Relaxed structures from a DFT study of Zn on Cd's site in CdS (P63mc)

They can include metastable forms and reference structures, such as a clean host or a free molecule. Learned potentials proposed many of the starting structures, and made any amorphous part.

A periodic cell (Cd23S24Zn), relaxed in r2SCAN+rVV10:
48
Lattice="8.2872 0 -6.7361 -4.1436 7.1769 -6.7361 4.1436 7.1769 6.7361" pbc="T T T"
S 4.126 4.779 -7.572
S 6.202 8.343 -7.593
S 2.049 8.387 -7.598
Cd 6.228 5.934 -6.753
Cd 4.191 2.382 -6.732
Zn 8.283 2.39 -6.731
Cd -2.105 6.019 -6.734
Cd 2.054 5.986 -6.747
Cd 4.137 9.565 -6.744
Cd 8.276 9.551 -6.745
S 8.299 2.398 -4.358
S 4.136 2.387 -4.186
S -2.055 5.974 -4.19
S 2.059 5.979 -4.2
S 6.221 5.978 -4.212
S 0.002 9.573 -4.216
S 4.151 9.572 -4.202
S 8.308 9.561 -4.199
S 6.225 13.164 -4.214
Cd 6.249 1.218 -3.411
Cd 4.143 4.791 -3.38
Cd 8.297 4.758 -3.402
Cd -2.089 8.383 -3.406
Cd 2.073 8.375 -3.375
Cd 6.229 8.371 -3.375
Cd 4.151 11.972 -3.377
Cd 8.293 11.959 -3.378
Cd 2.054 1.207 -3.332
Cd 0.006 4.76 -3.333
S 8.307 4.789 -0.856
S 1.925 1.27 -0.778
S -0.004 4.62 -0.779
S 4.14 4.79 -0.837
S 2.059 8.336 -0.835
S 6.243 8.382 -0.834
S 10.494 8.452 -0.777
S -0.003 11.948 -0.84
S 4.11 11.979 -0.835
Cd 4.094 2.387 -0.024
Cd 2.037 5.935 0.004
Cd 6.222 5.979 -0.013
Cd 10.38 6.015 -0.02
Cd 4.138 9.565 -0.03
S 2.075 6 2.55
S 6.223 5.999 2.534
S 4.152 9.574 2.505
Cd 4.152 4.789 3.354
Cd 2.104 8.391 3.406

A periodic cell (Cd23S24Zn, charge +2), relaxed in r2SCAN+rVV10:
48
Lattice="8.2872 0 -6.7361 -4.1436 7.1769 -6.7361 4.1436 7.1769 6.7361" pbc="T T T"
Cd 6.184 8.381 -10.134
S 2.164 8.396 -7.665
S 4.125 4.81 -7.563
S 6.217 8.337 -7.606
Cd 6.197 5.983 -6.707
Cd 2.044 6.051 -6.73
Cd 4.23 9.611 -6.744
Cd 6.336 13.011 -6.728
Cd 8.295 9.384 -6.636
Cd 0.473 9.817 -6.608
Cd 3.645 2.674 -6.456
Zn 8.308 2.798 -6.463
S 8.301 2.492 -4.243
S -2.082 5.997 -4.185
S 2.081 5.992 -4.208
S 6.219 5.995 -4.19
S 0.004 9.517 -4.221
S 4.151 9.61 -4.213
S 6.259 13.171 -4.223
S 8.369 9.523 -4.102
S 4.075 2.361 -4.041
Cd 6.261 1.206 -3.475
Cd 0.009 4.831 -3.363
Cd 4.151 4.826 -3.373
Cd 2.112 8.369 -3.365
Cd 6.221 8.398 -3.415
Cd 0.014 11.904 -3.363
Cd 8.301 11.936 -3.368
Cd 4.17 12.008 -3.402
Cd 8.291 4.868 -3.311
S 1.05 0.985 -0.922
S 11.351 8.173 -0.947
S 6.177 8.396 -0.869
S 4.1 12.095 -0.868
S -0.015 4.757 -0.806
S 4.141 4.834 -0.844
S 8.305 4.863 -0.793
S 2.066 8.297 -0.846
S -0.001 11.713 -0.85
Cd 4.061 9.652 -0.169
Cd 6.216 6.041 0.023
Cd 2.061 5.95 0.06
Cd 1.941 12.995 0.053
S 4.172 9.698 2.37
S 6.199 5.97 2.546
S 2.105 5.967 2.577
Cd 2.236 8.385 3.249
Cd 6.056 8.351 3.304

A periodic cell (Cd47S48Zn), relaxed in r2SCAN+rVV10:
96
Lattice="0 0 13.4722 12.4308 7.1769 0 0 14.3539 0" pbc="T T T"
Zn 12.423 9.564 -0.001
S 0.002 2.39 2.358
S 2.074 5.976 2.536
S 6.218 5.978 2.536
S 10.362 5.983 2.53
S -0.001 9.566 2.537
S 4.146 9.566 2.534
S 8.291 9.569 2.536
S 10.362 13.15 2.531
S 2.068 13.155 2.535
S 6.216 13.156 2.537
S 4.141 16.743 2.529
S 8.289 16.744 2.53
Cd 2.043 1.211 3.317
Cd 0.003 4.747 3.32
Cd 10.393 8.391 3.317
Cd 4.148 4.778 3.367
Cd 2.072 8.37 3.369
Cd 6.22 8.371 3.37
Cd 4.142 11.96 3.369
Cd 8.289 11.962 3.37
Cd 10.358 15.54 3.365
Cd 6.212 15.551 3.364
Cd 8.295 19.139 3.365
Cd 12.426 19.135 3.37
S 2.064 1.199 5.86
S 0 4.773 5.863
S 4.142 4.779 5.909
S 2.073 8.365 5.911
S 6.22 8.375 5.911
S 10.37 8.377 5.86
S 4.137 11.961 5.91
S 8.289 11.959 5.911
S 10.357 15.539 5.907
S 6.209 15.552 5.906
S 8.294 19.139 5.907
S 12.428 19.139 5.911
Cd 0.001 2.39 6.714
Cd 4.128 2.384 6.74
Cd 2.061 5.968 6.737
Cd 6.217 5.978 6.735
Cd 10.361 5.997 6.738
Cd 4.144 9.567 6.742
Cd 8.304 9.562 6.736
Cd 10.372 13.144 6.74
Cd 2.067 13.171 6.737
Cd 6.214 13.157 6.736
Cd 8.287 16.744 6.735
Cd 12.429 16.742 6.736
S 0.002 2.39 9.245
S 2.052 5.968 9.282
S 6.215 5.979 9.275
S 10.36 6.004 9.283
S 0 9.567 9.275
S 4.145 9.566 9.284
S 8.309 9.553 9.28
S 10.379 13.142 9.285
S 2.072 13.178 9.281
S 6.216 13.153 9.275
S 4.125 16.732 9.286
S 8.289 16.744 9.276
Cd 4.139 4.781 10.097
Cd 8.293 4.787 10.104
Cd 2.071 8.364 10.11
Cd 6.225 8.373 10.108
Cd 0 11.965 10.095
Cd 4.138 11.964 10.109
Cd 8.291 11.953 10.097
Cd 6.211 15.549 10.104
Cd 10.36 15.54 10.105
Cd 2.044 1.208 10.15
Cd 0.003 4.75 10.15
Cd 10.39 8.39 10.15
S 4.141 4.783 12.634
S 8.31 4.801 12.646
S 6.244 8.383 12.65
S 4.105 11.978 12.649
S 8.273 11.958 12.634
S 10.357 15.506 12.647
S 6.177 15.559 12.646
S 12.425 19.124 12.633
S 1.917 1.275 12.695
S 2.063 8.33 12.65
S 10.501 8.452 12.696
S 12.424 11.785 12.695
Cd 4.079 2.387 13.459
Cd 2.034 5.922 13.47
Cd 6.215 5.979 13.468
Cd 10.384 6.024 13.461
Cd 4.139 9.565 13.462
Cd 8.342 9.563 13.47
Cd 10.378 13.098 13.463
Cd 2.032 13.204 13.47
Cd 6.2 13.156 13.468
Cd 8.282 16.741 13.459
Cd 12.425 16.73 13.468

A periodic cell (Cd23S24Zn), relaxed in HSE06:
48
Lattice="8.2872 0 -6.7361 -4.1436 7.1769 -6.7361 4.1436 7.1769 6.7361" pbc="T T T"
S 4.126 4.779 -7.572
S 6.202 8.343 -7.593
S 2.049 8.387 -7.598
Cd 6.228 5.934 -6.753
Cd 4.191 2.382 -6.732
Zn 8.283 2.39 -6.731
Cd -2.105 6.019 -6.734
Cd 2.054 5.986 -6.747
Cd 4.137 9.565 -6.744
Cd 8.276 9.551 -6.745
S 8.299 2.398 -4.358
S 4.136 2.387 -4.186
S -2.055 5.974 -4.19
S 2.059 5.979 -4.2
S 6.221 5.978 -4.212
S 0.002 9.573 -4.216
S 4.151 9.572 -4.202
S 8.308 9.561 -4.199
S 6.225 13.164 -4.214
Cd 6.249 1.218 -3.411
Cd 4.143 4.791 -3.38
Cd 8.297 4.758 -3.402
Cd -2.089 8.383 -3.406
Cd 2.073 8.375 -3.375
Cd 6.229 8.371 -3.375
Cd 4.151 11.972 -3.377
Cd 8.293 11.959 -3.378
Cd 2.054 1.207 -3.332
Cd 0.006 4.76 -3.333
S 8.307 4.789 -0.856
S 1.925 1.27 -0.778
S -0.004 4.62 -0.779
S 4.14 4.79 -0.837
S 2.059 8.336 -0.835
S 6.243 8.382 -0.834
S 10.494 8.452 -0.777
S -0.003 11.948 -0.84
S 4.11 11.979 -0.835
Cd 4.094 2.387 -0.024
Cd 2.037 5.935 0.004
Cd 6.222 5.979 -0.013
Cd 10.38 6.015 -0.02
Cd 4.138 9.565 -0.03
S 2.075 6 2.55
S 6.223 5.999 2.534
S 4.152 9.574 2.505
Cd 4.152 4.789 3.354
Cd 2.104 8.391 3.406

A periodic cell (Cd23S24Zn, charge +2), relaxed in HSE06:
48
Lattice="8.2872 0 -6.7361 -4.1436 7.1769 -6.7361 4.1436 7.1769 6.7361" pbc="T T T"
Cd 6.191 8.377 -10.131
S 2.163 8.393 -7.653
S 4.122 4.807 -7.555
S 6.213 8.346 -7.596
Cd 2.04 6.044 -6.732
Cd 6.192 5.989 -6.707
Cd 4.223 9.615 -6.737
Cd 6.336 13.001 -6.721
Cd 8.3 9.403 -6.649
Cd 0.479 9.82 -6.607
Cd 3.637 2.671 -6.464
Zn 8.304 2.792 -6.47
S 8.297 2.496 -4.231
S -2.085 5.99 -4.186
S 2.082 5.99 -4.212
S 6.214 5.996 -4.188
S 0.008 9.522 -4.226
S 4.154 9.607 -4.204
S 6.259 13.166 -4.219
S 4.073 2.368 -4.058
S 8.363 9.521 -4.116
Cd 6.253 1.202 -3.465
Cd 0.01 4.826 -3.369
Cd 4.147 4.828 -3.367
Cd 2.109 8.367 -3.368
Cd 6.221 8.396 -3.406
Cd 0.014 11.904 -3.363
Cd 8.299 11.93 -3.364
Cd 4.162 12.009 -3.408
Cd 8.29 4.88 -3.305
S 11.36 8.15 -0.967
S 1.047 0.966 -0.944
S 6.173 8.393 -0.861
S 0.004 11.737 -0.851
S 4.101 12.08 -0.874
S -0.007 4.773 -0.803
S 4.148 4.834 -0.837
S 8.305 4.864 -0.789
S 2.074 8.314 -0.848
Cd 4.07 9.65 -0.151
Cd 6.216 6.042 0.028
Cd 2.074 5.967 0.059
Cd 1.951 12.985 0.054
S 4.169 9.687 2.386
S 6.191 5.973 2.546
S 2.109 5.97 2.577
Cd 2.228 8.385 3.235
Cd 6.061 8.351 3.288

A periodic cell (Cd23S24Zn, charge +2), relaxed in DD-RSH-CAM:
48
Lattice="8.2872 0 -6.7361 -4.1436 7.1769 -6.7361 4.1436 7.1769 6.7361" pbc="T T T"
Cd 6.192 8.377 -10.127
S 2.164 8.394 -7.653
S 4.122 4.806 -7.555
S 6.214 8.347 -7.594
Cd 2.042 6.046 -6.734
Cd 6.19 5.991 -6.708
Cd 4.224 9.615 -6.737
Cd 6.337 13 -6.721
Cd 8.3 9.402 -6.647
Cd 0.469 9.814 -6.612
Cd 3.647 2.666 -6.465
Zn 8.304 2.794 -6.468
S 8.297 2.497 -4.217
S -2.086 5.991 -4.186
S 2.083 5.989 -4.213
S 6.214 5.995 -4.189
S 0.006 9.52 -4.227
S 4.152 9.607 -4.204
S 6.26 13.166 -4.22
S 4.075 2.367 -4.055
S 8.363 9.521 -4.113
Cd 6.253 1.201 -3.462
Cd 0.011 4.828 -3.372
Cd 4.148 4.827 -3.366
Cd 2.107 8.366 -3.369
Cd 6.22 8.396 -3.407
Cd 0.014 11.902 -3.363
Cd 8.299 11.931 -3.364
Cd 4.162 12.01 -3.409
Cd 8.29 4.882 -3.3
S 11.365 8.145 -0.971
S 1.042 0.959 -0.948
S 6.174 8.395 -0.863
S 4.103 12.083 -0.875
S -0.007 4.784 -0.808
S 4.147 4.834 -0.837
S 8.303 4.865 -0.784
S 2.074 8.314 -0.848
S 0.004 11.735 -0.85
Cd 4.07 9.651 -0.156
Cd 6.214 6.044 0.027
Cd 2.075 5.97 0.06
Cd 1.951 12.985 0.054
S 4.172 9.689 2.381
S 6.19 5.972 2.545
S 2.11 5.971 2.579
Cd 2.231 8.387 3.233
Cd 6.061 8.351 3.287

A periodic cell (Cd23S24Zn), relaxed in DD-RSH-CAM:
48
Lattice="8.2872 0 -6.7361 -4.1436 7.1769 -6.7361 4.1436 7.1769 6.7361" pbc="T T T"
S 4.127 4.779 -7.572
S 6.205 8.347 -7.591
S 2.05 8.383 -7.592
Cd 6.226 5.941 -6.757
Cd 4.181 2.386 -6.73
Zn 8.285 2.391 -6.734
Cd -2.1 6.01 -6.731
Cd 2.055 5.984 -6.746
Cd 4.138 9.563 -6.743
Cd 8.278 9.55 -6.745
S 8.295 2.396 -4.344
S 4.138 2.389 -4.185
S -2.055 5.977 -4.186
S 2.06 5.979 -4.2
S 6.221 5.98 -4.213
S 0.003 9.572 -4.217
S 4.15 9.573 -4.202
S 8.307 9.562 -4.199
S 6.224 13.164 -4.215
Cd 6.245 1.213 -3.405
Cd 4.144 4.792 -3.38
Cd 8.294 4.762 -3.402
Cd -2.086 8.387 -3.404
Cd 2.072 8.374 -3.376
Cd 6.229 8.371 -3.377
Cd 4.151 11.972 -3.378
Cd 8.291 11.959 -3.378
Cd 2.056 1.209 -3.335
Cd 0.008 4.761 -3.336
S 8.302 4.786 -0.854
S 1.941 1.258 -0.783
S -0.004 4.64 -0.783
S 4.143 4.79 -0.837
S 2.06 8.337 -0.836
S 6.239 8.379 -0.837
S 10.478 8.445 -0.78
S -0.002 11.947 -0.839
S 4.114 11.978 -0.838
Cd 4.098 2.388 -0.026
Cd 2.044 5.939 0.006
Cd 6.222 5.981 -0.01
Cd 10.375 6.009 -0.023
Cd 4.138 9.565 -0.032
S 6.222 6 2.536
S 4.15 9.571 2.506
S 2.076 5.999 2.55
Cd 4.153 4.787 3.353
Cd 2.101 8.391 3.403
